Crystal record: TiHfCN (I-4m2)

The starting structure is that of HfN (Fm-3m), with 1/2 of the Hf replaced by Ti and 1/2 of the N replaced by C in one ordered arrangement.

Structure relaxed by r2SCAN in the program VASP. Relaxed separately: the machine-learned potential SevenNet-0.

Computing times, on virtual CPUs of a shared Intel Xeon server
Method | k-points | One run
r2SCAN (VASP) | 11×11×11 | not given
r2SCAN (GPAW) | 11×11×11 | 7.9 min on 8 CPUs
MS2 (VASP) | 11×11×11 | not given
SevenNet-0 | n/a | under 1 s on 1 CPU
One run is the wall time to compute the 8-atom cell from scratch, at fixed geometry with those k-points, plus any analysis of its bands, orbitals and charges, which differs between methods.

The formation energy's elemental references include diamond-cubic C. The density of states is a broadened average over interpolated bands, and can be 20% or more from the value at the Fermi level itself.

data_TiHfCN
_symmetry_space_group_name_H-M 'I-4m2'
_symmetry_Int_Tables_number 119
_cell_length_a 4.447
_cell_length_b 4.447
_cell_length_c 8.921
_cell_angle_alpha 90
_cell_angle_beta 90
_cell_angle_gamma 90
loop_
_atom_site_label
_atom_site_fract_x
_atom_site_fract_y
_atom_site_fract_z
C1 0 0 0.5
C2 0 0.5 0.25
N1 0 0 0
N2 0.5 0 0.25
Ti1 0 0.5 0.0066
Hf1 0 0 0.2496

Method | Formation energy (eV/atom) | Volume per atom (Å³) | Bulk modulus (GPa) | Density of states at E_F (states/eV per atom)
r2SCAN | −1.567 | 11.02 | n/a | 0.29
SevenNet-0 | −1.401 | 11.12 | 267 | n/a

It has no band gap in r2SCAN, and the states at the Fermi level are mainly Ti d and Hf d.

At 0 K, SevenNet-0 finds no imaginary vibration in a supercell of 64 atoms.